Relaxed structures: AgBP2S6

Sheets with different numbers of (001) layers were taken from layered AgBP2S6, stacked as in the bulk. Indices refer to the conventional cell of the ordered crystal (C2). Each sheet stands free in vacuum, and its atoms and in-plane lattice relaxed.

A sheet of AgBP2S6 (C2), 1 layer, relaxed in rVV10:
10
Lattice="6.575 0.0126 0 -2.3984 5.0655 0 0 0 16.5707" pbc="T T F"
S 3.091 3.52 6.463
S -0.484 1.804 6.654
S -0.136 4.575 7.1
P -2.319 4.94 7.19
Ag 3.41 1.615 8.285
B -0.21 3.001 8.285
P -0.046 0.141 9.38
S 1.054 2.061 9.47
S -1.309 3.548 9.917
S 4.682 0.161 10.108

A sheet of AgBP2S6 (C2), 2 layers, relaxed in rVV10:
20
Lattice="6.5607 0.0068 0 -2.3976 5.0639 0 0 0 22.9468" pbc="T T F"
S 3.084 3.517 6.455
S -0.455 1.817 6.638
S -0.13 4.583 7.094
P -2.309 4.943 7.181
Ag 3.388 1.644 8.305
B -0.198 3 8.265
P -0.064 0.138 9.37
S 1.036 2.059 9.486
S -1.309 3.551 9.903
S 4.634 0.123 10.062
S 3.627 2.248 12.885
S 0.116 0.543 13.044
S 0.447 3.302 13.46
P -1.735 3.669 13.576
Ag 4.015 0.321 14.642
B 0.393 1.751 14.682
P -1.839 3.95 15.766
S 1.661 0.8 15.853
S -0.685 2.302 16.309
S 2.873 3.962 16.492

A sheet of AgBP2S6 (C2), 3 layers, relaxed in rVV10:
30
Lattice="6.5554 0.0044 0 -2.3976 5.0637 0 0 0 29.3229" pbc="T T F"
S 3.078 3.519 6.452
S -0.455 1.821 6.635
S -0.131 4.588 7.091
P -2.31 4.948 7.178
Ag 3.386 1.648 8.306
B -0.198 3.003 8.261
P -0.065 0.143 9.368
S 1.034 2.063 9.484
S -1.309 3.556 9.9
S 4.628 0.124 10.061
S 3.626 2.25 12.878
S 0.14 0.555 13.031
S 0.451 3.311 13.453
P -1.728 3.673 13.567
Ag 3.992 0.35 14.661
B 0.402 1.749 14.661
P -1.857 3.947 15.756
S 1.642 0.798 15.87
S -0.688 2.303 16.292
S 2.833 3.926 16.445
S 4.221 0.985 19.262
S -1.683 4.344 19.423
S 1.045 2.039 19.838
P -1.136 2.406 19.955
Ag 2.215 4.122 21.017
B 0.992 0.49 21.062
P -1.24 2.688 22.145
S -0.138 4.602 22.232
S -0.086 1.041 22.688
S 3.467 2.698 22.871
